Crystal record: Cd2Pb2S3Te (R3m)

This crystal was modelled from Cd2Zn2S3Te (R3m; itself made from CdS by substitution) by replacing Zn by Pb.

How was it computed?
We optimised the atoms and lattice with plane-wave r2SCAN in our DFT code, keeping the symmetry. We then ran G0W0@r2SCAN (VASP) on the result. For comparison we relaxed it with PBEsol (our DFT code).

Computing times, on virtual CPUs of a shared AMD EPYC server
Method | k-points | One run
r2SCAN (our DFT code) | 7×7×7 | 2.8 min on 1 CPU
PBEsol (our DFT code) | 7×7×7 | 68 s on 1 CPU
HSE06 (VASP) | 4×4×4 | not given
G0W0@r2SCAN (VASP) | 3×3×3 | not given
One run is the wall time to compute the 8-atom cell from scratch, at fixed geometry with those k-points, plus any analysis of its bands, orbitals and charges, which differs between methods.

A machine-learned potential finds that this structure, once disturbed, distorts and gains at least 60 meV per atom. The G0W0@r2SCAN k-mesh misses a band edge, which was reached by a step of 0.23 eV along the r2SCAN bands. Spin-orbit coupling is left out of the properties listed below, though the crystal holds Pb and Te. The formation energy's elemental references include the S8 molecule.

Where are the atoms?
The crystal is trigonal (R3m). Its primitive cell in fractional coordinates:
a, b, c = 4.388, 4.388, 15.874 Å; α, β, γ = 97.95°, 97.95°, 60°
S 0.1944 0.1944 0.5832
S 0.4386 0.4386 0.3157
S 0.6814 0.6814 0.0442
Pb 0.502 0.502 0.5061
Pb 0.7454 0.7454 0.2361
Cd 0.0001 0.0001 0.0002
Cd 0.249 0.249 0.7471
Te 0.9391 0.9391 0.8174

What does the calculation predict?
Band gap (eV): r2SCAN gives 1.01, G0W0@r2SCAN gives 1.30, PBEsol gives 0.71
Formation energy (eV/atom): r2SCAN gives −0.537, PBEsol gives −0.373
Volume per atom (Å³): r2SCAN gives 32.67, PBEsol gives 31.75
Harmonic-mean electron mass (m_e): r2SCAN gives 0.659

In r2SCAN the valence edge is mainly Te p.

What is known of its stability?
At 0 K, PBEsol finds a vibration that is very soft or unstable.